Trigonal Na4Mn5O12 from first principles

The starting structure is that of Na4Ti5O12 (P-3), with Ti replaced by Mn.

Method
VASP relaxed the atoms and the lattice in PBE+U, with PBE PAW potentials (O, Na_pv, Mn_pv), a 520 eV cutoff, Gaussian smearing of 0.05 eV, U = 3.9 eV on Mn d and 5×5×3 k-points along the computed cell's own vectors. r2SCAN was run once at that geometry, with no U, from the same starting spins. The spins are collinear and spin–orbit coupling is left out, so no moment has an orbital part. An atom's moment is the part within a sphere round it, so the atoms' moments needn't add up to the cell's. In a test, such moments on V to Ni lay typically 0.2 to 0.4 μB from measured ordered moments. In a test, a search of spin orders like the one below ended with antiparallel spins for three in four known antiferromagnets, and with parallel ones for seven in eight ferromagnets.

Computing times, on virtual CPUs of a shared server
Method | k-points | Work | Runs | Total CPU time
PBE+U (VASP) | 5×5×3 | 1 cell of 21 atoms, relaxed | 4 | 46 min
r2SCAN (VASP) | 5×5×3 | 1 cell of 21 atoms, fixed geometry | 1 | 35 min
A total includes any relaxation, mostly from another method's geometry, and further runs for band edges, spin states, other properties or references, whose cells and meshes can differ.

The PBE+U formation energy is against the pure elements, each relaxed by the same method but with no U on Mn. It includes the fitted corrections of Wang et al. (2021) that the Materials Project uses: −0.687 eV for each O and −1.668 eV for each Mn. In a test on known compounds, such values lay typically 0.05 eV per atom from measured enthalpies, and over 0.18 in one case of ten. It doesn't show whether the crystal is stable against other compounds.

Structure
The crystal is trigonal, P-3 (No. 147), with a = 5.276 Å, c = 9.415 Å. These and the sites are of the conventional cell, and the computed one has 21 atoms.

Element | Site | Position | Spin moment in PBE+U (μB) | Spin moment in r2SCAN (μB)
O | 6g | 0.0260, 0.6108, 0.1188 | −0.13 | −0.03
O | 6g | 0.0839, 0.3308, 0.3764 | −0.13 | 0.01
Na | 2d | 2/3, 1/3, 0.4074 | 0.00 | 0.00
Na | 2c | 0, 0, 0.1889 | 0.00 | 0.00
Mn | 2d | 2/3, 1/3, 0.0155 | 3.32 | 3.00
Mn | 1b | 0, 0, 1/2 | 3.33 | 3.00
Mn | 2d | 1/3, 2/3, 0.2781 | 3.20 | 2.84

Results
Property | Method and value
Net spin moment of the 21-atom cell | PBE+U gives 15.00 μB, r2SCAN gives 15.00 μB
Formation energy | PBE+U gives −1.806 eV/atom
Volume | PBE+U gives 10.81 Å³ per atom

In PBE+U the state given has parallel spins, and a gap at the computed k-points. Its spins started with sizes of 5 μB on Mn. The crystal was first relaxed from a start with parallel spins, and two other patterns of signs were then tried at that geometry. The first state is the one given. The nearest other had antiparallel spins that don't cancel, with a net moment of 3.00 μB for this cell, and lay 27 meV per atom of Mn above it. An order that wasn't tried may lie lower. The relaxation kept the symmetry of the atoms and their starting spins. Any distortions of under 0.02 Å were then averaged out.